Relaxed structures: Ge3P4

In Ge3P4, a fraction x of the Ge atoms was replaced by Si. Every composition used one cell of 14 atoms with 6 of these sites, and the atoms and the lattice relaxed.

Ge3P4 (Fd-3m), relaxed in r2SCAN+rVV10 (our DFT code):
{"group": "Fd-3m", "origin": 2, "cell": {"a": 10.226}, "sites": [["Ge", "8a", 0.125, 0.125, 0.125], ["Ge", "16d", 0, 0, 0.5], ["P", "32e", 0.0086, 0.0086, 0.7414]]}

Ge3P4 (Fd-3m), relaxed in HSE06 (our DFT code):
{"group": "Fd-3m", "origin": 2, "cell": {"a": 10.224}, "sites": [["Ge", "8a", 0.125, 0.125, 0.125], ["Ge", "16d", 0, 0, 0.5], ["P", "32e", 0.0095, 0.0095, 0.7405]]}

Ge3P4 (Fd-3m), relaxed in HISS (our DFT code):
{"group": "Fd-3m", "origin": 2, "cell": {"a": 10.152}, "sites": [["Ge", "8a", 0.125, 0.125, 0.125], ["Ge", "16d", 0, 0, 0.5], ["P", "32e", 0.0097, 0.0097, 0.7403]]}

Ge3P4 (Fd-3m), relaxed in WC (SIESTA):
{"group": "Fd-3m", "origin": 2, "cell": {"a": 10.33}, "sites": [["Ge", "8a", 0.125, 0.125, 0.125], ["Ge", "16d", 0, 0, 0.5], ["P", "32e", 0.0087, 0.0087, 0.7413]]}

SiGe2P4 (Fd-3m), relaxed in PBEsol (our DFT code):
{"group": "Fd-3m", "origin": 2, "cell": {"a": 10.077}, "sites": [["Ge", "16d", 0, 0, 0.5], ["P", "32e", 0.0055, 0.0055, 0.7445], ["Si", "8a", 0.125, 0.125, 0.125]]}

SiGe2P4 (Fd-3m), relaxed in r2SCAN+rVV10 (our DFT code):
{"group": "Fd-3m", "origin": 2, "cell": {"a": 10.087}, "sites": [["Ge", "16d", 0, 0, 0.5], ["P", "32e", 0.0056, 0.0056, 0.7444], ["Si", "8a", 0.125, 0.125, 0.125]]}

SiGe2P4 (Fd-3m), relaxed in HSE06 (our DFT code):
{"group": "Fd-3m", "origin": 2, "cell": {"a": 10.079}, "sites": [["Ge", "16d", 0, 0, 0.5], ["P", "32e", 0.0061, 0.0061, 0.7439], ["Si", "8a", 0.125, 0.125, 0.125]]}

SiGe2P4 (Fd-3m), relaxed in WC (SIESTA):
{"group": "Fd-3m", "origin": 2, "cell": {"a": 10.164}, "sites": [["Ge", "16d", 0, 0, 0.5], ["P", "32e", 0.005, 0.005, 0.745], ["Si", "8a", 0.125, 0.125, 0.125]]}

Si2GeP4 (Imma), relaxed in PBEsol (our DFT code):
{"group": "Imma", "cell": {"a": 6.957, "b": 7.12, "c": 9.913}, "sites": [["Ge", "4d", 0.25, 0.25, 0.75], ["P", "8h", 0, 0.0082, 0.7619], ["P", "8i", 0.2269, 0.25, 0.9985], ["Si", "4a", 0, 0, 0], ["Si", "4e", 0, 0.25, 0.3727]]}

Si2GeP4 (Imma), relaxed in r2SCAN+rVV10 (our DFT code):
{"group": "Imma", "cell": {"a": 6.958, "b": 7.098, "c": 9.986}, "sites": [["Ge", "4d", 0.25, 0.25, 0.75], ["P", "8h", 0, 0.0083, 0.7623], ["P", "8i", 0.2293, 0.25, 0.9966], ["Si", "4a", 0, 0, 0], ["Si", "4e", 0, 0.25, 0.3726]]}

Si2GeP4 (Imma), relaxed in HSE06 (our DFT code):
{"group": "Imma", "cell": {"a": 6.937, "b": 7.072, "c": 10.024}, "sites": [["Ge", "4d", 0.25, 0.25, 0.75], ["P", "8h", 0, 0.0091, 0.7639], ["P", "8i", 0.2291, 0.25, 0.9951], ["Si", "4a", 0, 0, 0], ["Si", "4e", 0, 0.25, 0.372]]}

Si2GeP4 (Imma), relaxed in HISS (our DFT code):
{"group": "Imma", "cell": {"a": 6.939, "b": 7.022, "c": 9.941}, "sites": [["Ge", "4d", 0.25, 0.25, 0.75], ["P", "8h", 0, 0.0115, 0.7635], ["P", "8i", 0.2289, 0.25, 0.9955], ["Si", "4a", 0, 0, 0], ["Si", "4e", 0, 0.25, 0.3721]]}

Si2GeP4 (Imma), relaxed in WC (SIESTA):
{"group": "Imma", "cell": {"a": 7.007, "b": 7.167, "c": 9.974}, "sites": [["Ge", "4d", 0.25, 0.25, 0.75], ["P", "8h", 0, 0.0074, 0.7621], ["P", "8i", 0.2266, 0.25, 0.9992], ["Si", "4a", 0, 0, 0], ["Si", "4e", 0, 0.25, 0.3728]]}

Si5GeP8 (R-3m), relaxed in PBEsol (our DFT code):
{"group": "R-3m", "cell": {"a": 7.024, "c": 16.91}, "sites": [["Ge", "3a", 0, 0, 0], ["P", "6c", 0, 0, 0.2401], ["P", "18h", 0.017, 0.5085, 0.7565], ["Si", "6c", 0, 0, 0.3757], ["Si", "9d", 0, 0.5, 0.5]]}

Si5GeP8 (R-3m), relaxed in r2SCAN+rVV10 (our DFT code):
{"group": "R-3m", "cell": {"a": 7.024, "c": 16.994}, "sites": [["Ge", "3a", 0, 0, 0], ["P", "6c", 0, 0, 0.2404], ["P", "18h", 0.0181, 0.509, 0.7561], ["Si", "6c", 0, 0, 0.376], ["Si", "9d", 0, 0.5, 0.5]]}

Si5GeP8 (R-3m), relaxed in HSE06 (our DFT code):
{"group": "R-3m", "cell": {"a": 7.005, "c": 17.032}, "sites": [["Ge", "3a", 0, 0, 0], ["P", "6c", 0, 0, 0.2406], ["P", "18h", 0.0207, 0.5104, 0.7563], ["Si", "6c", 0, 0, 0.3765], ["Si", "9d", 0, 0.5, 0.5]]}

Si5GeP8 (R-3m), relaxed in WC (SIESTA):
{"group": "R-3m", "cell": {"a": 7.065, "c": 17.014}, "sites": [["Ge", "3b", 0, 0, 0.5], ["P", "6c", 0, 0, 0.2599], ["P", "18h", 0.0164, 0.5082, 0.2568], ["Si", "6c", 0, 0, 0.1243], ["Si", "9e", 0, 0.5, 0]]}

Si3P4 (Fd-3m), relaxed in r2SCAN+rVV10 (our DFT code):
{"group": "Fd-3m", "origin": 2, "cell": {"a": 9.832}, "sites": [["P", "32e", 0.0094, 0.0094, 0.7406], ["Si", "8a", 0.125, 0.125, 0.125], ["Si", "16d", 0, 0, 0.5]]}

Si3P4 (Fd-3m), relaxed in HSE06 (our DFT code):
{"group": "Fd-3m", "origin": 2, "cell": {"a": 9.819}, "sites": [["P", "32e", 0.0098, 0.0098, 0.7402], ["Si", "8a", 0.125, 0.125, 0.125], ["Si", "16d", 0, 0, 0.5]]}

Si3P4 (Fd-3m), relaxed in HISS (our DFT code):
{"group": "Fd-3m", "origin": 2, "cell": {"a": 9.774}, "sites": [["P", "32e", 0.01, 0.01, 0.74], ["Si", "8a", 0.125, 0.125, 0.125], ["Si", "16d", 0, 0, 0.5]]}

Si3P4 (Fd-3m), relaxed in WC (SIESTA):
{"group": "Fd-3m", "origin": 2, "cell": {"a": 9.867}, "sites": [["P", "32e", 0.0093, 0.0093, 0.7407], ["Si", "8a", 0.125, 0.125, 0.125], ["Si", "16d", 0, 0, 0.5]]}
